Crystal record: Zr2PdAuGa2 (P3m1)

This crystal was built from ZrCuGa (P63/mmc) by replacing Cu by Pd, then making a 2 + 2 superlattice of Pd and Au (0001) planes, then rearranging the Au and Pd atoms into a pattern of space group P3m1.

Method
Structure relaxed by PBEsol in our DFT code. Also run on that structure: the hybrid HSE06 (our DFT code). Relaxed separately: the machine-learned potential PET-OMAD-S.

Computing times, on virtual CPUs of a shared AMD EPYC server
Method | k-points | One run
PBEsol (our DFT code) | 9×9×2 | 1.8 min on 2 CPUs
r2SCAN (VASP) | 9×9×2 | not given
MS-PBEl (VASP) | 9×9×2 | not given
HSE06 (our DFT code) | 9×9×2 | 2.6 min on 16 CPUs
PET-OMAD-S | n/a | under 1 s on 1 CPU
One run is the wall time to compute the 24-atom cell from scratch, at fixed geometry with those k-points, plus any analysis of its bands, orbitals and charges, which differs between methods.

HSE06 tends to make a metal's bands too wide and its moments too large, so a GGA is often nearer to measurement. The density of states is a broadened average over interpolated bands, and can be 20% or more from the value at the Fermi level itself.

Structure
The crystal is trigonal (P3m1). Its primitive cell in POSCAR format:
Zr2PdAuGa2
1.0
4.4488 0 0
-2.2244 3.8528 0
0 0 24.1364
Au Pd Ga Zr
4 4 8 8
Direct
0.6667 0.3333 0.068
0.6667 0.3333 0.3227
0.6667 0.3333 0.8023
0.3333 0.6667 0.2006
0.6667 0.3333 0.5636
0.3333 0.6667 0.6801
0.3333 0.6667 0.4422
0.3333 0.6667 0.9329
0.6667 0.3333 0.1819
0.6667 0.3333 0.6843
0.6667 0.3333 0.4454
0.6667 0.3333 0.9336
0.3333 0.6667 0.0473
0.3333 0.6667 0.5626
0.3333 0.6667 0.3181
0.3333 0.6667 0.8171
0 0 0.9939
0 0 0.5058
0 0 0.253
0 0 0.7432
0 0 0.1218
0 0 0.6221
0 0 0.3853
0 0 0.8721

Properties
Property | Method and value
Formation energy (eV/atom) | PBEsol gives −0.718, PET-OMAD-S gives −0.708
Volume per atom (Å³) | PBEsol gives 17.24, PET-OMAD-S gives 17.30
Bulk modulus (GPa) | PET-OMAD-S gives 109
Density of states within 0.4 eV of E_F (states/eV per atom) | PBEsol gives 0.54, HSE06 gives 0.39

It has no band gap in PBEsol. It has none in HSE06 either.

Stability
At 0 K, PET-OMAD-S finds no imaginary vibration at the zone centre.